Relaxed structures: LiScNiSi

In LiScNiSi, one Si atom in 8 was replaced by P or Pb. All runs used one cell of 32 atoms, in which the atoms and the lattice relaxed.

LiScNiSi (F-43m), relaxed in r2SCAN+rVV10:
{"group": "F-43m", "cell": {"a": 5.924}, "sites": [["Li", "4a", 0, 0, 0], ["Ni", "4b", 0, 0, 0.5], ["Sc", "4d", 0.25, 0.25, 0.75], ["Si", "4c", 0.25, 0.25, 0.25]]}

P substituting for Si in LiScNiSi (F-43m), 1 in 8, relaxed in r2SCAN:
{"group": "F-43m", "cell": {"a": 11.866}, "sites": [["Li", "16e", 0.1245, 0.1245, 0.1245], ["Li", "16e", 0.1248, 0.1248, 0.6248], ["Ni", "16e", 0.1246, 0.1246, 0.3754], ["Ni", "16e", 0.1255, 0.1255, 0.8745], ["P", "4a", 0, 0, 0], ["Sc", "4c", 0.25, 0.25, 0.25], ["Sc", "4d", 0.25, 0.25, 0.75], ["Sc", "24f", 0, 0, 0.2505], ["Si", "4b", 0, 0, 0.5], ["Si", "24g", 0.0008, 0.25, 0.25]]}

P substituting for Si in LiScNiSi (F-43m), 1 in 8, relaxed in PBEsol:
{"group": "F-43m", "cell": {"a": 11.798}, "sites": [["Li", "16e", 0.1243, 0.1243, 0.1243], ["Li", "16e", 0.1248, 0.1248, 0.6248], ["Ni", "16e", 0.1247, 0.1247, 0.3753], ["Ni", "16e", 0.1251, 0.1251, 0.8749], ["P", "4a", 0, 0, 0], ["Sc", "4c", 0.25, 0.25, 0.25], ["Sc", "4d", 0.25, 0.25, 0.75], ["Sc", "24f", 0, 0, 0.2503], ["Si", "4b", 0, 0, 0.5], ["Si", "24g", 0.0008, 0.25, 0.25]]}

P substituting for Si in LiScNiSi (F-43m), 1 in 8, relaxed in r2SCAN+rVV10:
{"group": "F-43m", "cell": {"a": 11.837}, "sites": [["Li", "16e", 0.1244, 0.1244, 0.1244], ["Li", "16e", 0.1248, 0.1248, 0.6248], ["Ni", "16e", 0.1246, 0.1246, 0.3754], ["Ni", "16e", 0.1254, 0.1254, 0.8746], ["P", "4a", 0, 0, 0], ["Sc", "4c", 0.25, 0.25, 0.25], ["Sc", "4d", 0.25, 0.25, 0.75], ["Sc", "24f", 0, 0, 0.2505], ["Si", "4b", 0, 0, 0.5], ["Si", "24g", 0.0008, 0.25, 0.25]]}

Pb substituting for Si in LiScNiSi (F-43m), 1 in 8, relaxed in r2SCAN:
{"group": "F-43m", "cell": {"a": 11.993}, "sites": [["Li", "16e", 0.1267, 0.1267, 0.6267], ["Li", "16e", 0.1287, 0.1287, 0.1287], ["Ni", "16e", 0.1253, 0.1253, 0.3747], ["Ni", "16e", 0.1307, 0.1307, 0.8693], ["Pb", "4a", 0, 0, 0], ["Sc", "4c", 0.25, 0.25, 0.25], ["Sc", "4d", 0.25, 0.25, 0.75], ["Sc", "24f", 0, 0, 0.2539], ["Si", "4b", 0, 0, 0.5], ["Si", "24g", 0.0016, 0.25, 0.75]]}

Pb substituting for Si in LiScNiSi (F-43m), 1 in 8, relaxed in PBEsol:
{"group": "F-43m", "cell": {"a": 11.924}, "sites": [["Li", "16e", 0.1266, 0.1266, 0.6266], ["Li", "16e", 0.1287, 0.1287, 0.1287], ["Ni", "16e", 0.1253, 0.1253, 0.3747], ["Ni", "16e", 0.1305, 0.1305, 0.8695], ["Pb", "4a", 0, 0, 0], ["Sc", "4c", 0.25, 0.25, 0.25], ["Sc", "4d", 0.25, 0.25, 0.75], ["Sc", "24f", 0, 0, 0.2538], ["Si", "4b", 0, 0, 0.5], ["Si", "24g", 0.0015, 0.25, 0.75]]}

Pb substituting for Si in LiScNiSi (F-43m), 1 in 8, relaxed in r2SCAN+rVV10:
{"group": "F-43m", "cell": {"a": 11.961}, "sites": [["Li", "16e", 0.1266, 0.1266, 0.6266], ["Li", "16e", 0.1287, 0.1287, 0.1287], ["Ni", "16e", 0.1253, 0.1253, 0.3747], ["Ni", "16e", 0.1306, 0.1306, 0.8694], ["Pb", "4a", 0, 0, 0], ["Sc", "4c", 0.25, 0.25, 0.25], ["Sc", "4d", 0.25, 0.25, 0.75], ["Sc", "24f", 0, 0, 0.2538], ["Si", "4b", 0, 0, 0.5], ["Si", "24g", 0.0015, 0.25, 0.75]]}
